Relaxed structures: Mo4S5SeTe2

One point defect at a time was put into Mo4S5SeTe2: S vacancy (site 4 of 5); Se-on-S antisite (site 5 of 5). The perfect cell has 36 atoms. Its lattice was held, and the atoms relaxed.

Mo4S5SeTe2 (P3m1), relaxed in PBE+D3(BJ) (VASP):
{"group": "P3m1", "cell": {"a": 3.25, "c": 25.1}, "sites": [["Mo", "1a", 0, 0, 0.3782], ["Mo", "1a", 0, 0, 0.8857], ["Mo", "1b", "1/3", "2/3", 0.1181], ["Mo", "1b", "1/3", "2/3", 0.6154], ["S", "1a", 0, 0, 0.0586], ["S", "1a", 0, 0, 0.5549], ["S", "1b", "1/3", "2/3", 0.3173], ["S", "1b", "1/3", "2/3", 0.4391], ["S", "1b", "1/3", "2/3", 0.9454], ["Se", "1a", 0, 0, 0.6831], ["Te", "1a", 0, 0, 0.1958], ["Te", "1b", "1/3", "2/3", 0.8083]]}

A neutral S vacancy (site 4 of 5) in Mo4S5SeTe2 (P3m1), 36-atom cell, relaxed in PBE+D3(BJ) (VASP):
{"group": "P31m", "cell": {"a": 5.628, "c": 25.1}, "sites": [["Mo", "1a", 0, 0, 0.1144], ["Mo", "1a", 0, 0, 0.6211], ["Mo", "2b", "1/3", "2/3", 0.1146], ["Mo", "2b", "1/3", "2/3", 0.6214], ["Mo", "3c", 0, 0.6491, 0.8819], ["Mo", "3c", 0, 0.6667, 0.3843], ["S", "1a", 0, 0, 0.4448], ["S", "2b", "1/3", "2/3", 0.4448], ["S", "2b", "1/3", "2/3", 0.9421], ["S", "3c", 0, 0.6663, 0.5603], ["S", "3c", 0, 0.6667, 0.0547], ["S", "3c", 0, 0.6676, 0.6822], ["Se", "1a", 0, 0, 0.3167], ["Se", "2b", "1/3", "2/3", 0.3167], ["Te", "1a", 0, 0, 0.8103], ["Te", "2b", "1/3", "2/3", 0.803], ["Te", "3c", 0, 0.6668, 0.192]]}

A neutral Se-on-S antisite (site 5 of 5) in Mo4S5SeTe2 (P3m1), 36-atom cell, relaxed in PBE+D3(BJ) (VASP):
{"group": "P31m", "cell": {"a": 5.628, "c": 25.1}, "sites": [["Mo", "1a", 0, 0, 0.3835], ["Mo", "1a", 0, 0, 0.8825], ["Mo", "2b", "1/3", "2/3", 0.3834], ["Mo", "2b", "1/3", "2/3", 0.8824], ["Mo", "3c", 0, 0.3335, 0.1141], ["Mo", "3c", 0, 0.3376, 0.6233], ["S", "1a", 0, 0, 0.0545], ["S", "1a", 0, 0, 0.683], ["S", "2b", "1/3", "2/3", 0.0545], ["S", "2b", "1/3", "2/3", 0.5622], ["S", "2b", "1/3", "2/3", 0.6846], ["S", "3c", 0, 0.3334, 0.9419], ["S", "3c", 0, 0.334, 0.4439], ["Se", "1a", 0, 0, 0.556], ["Se", "3c", 0, 0.3332, 0.3157], ["Te", "1a", 0, 0, 0.1915], ["Te", "2b", "1/3", "2/3", 0.1915], ["Te", "3c", 0, 0.3331, 0.8049]]}
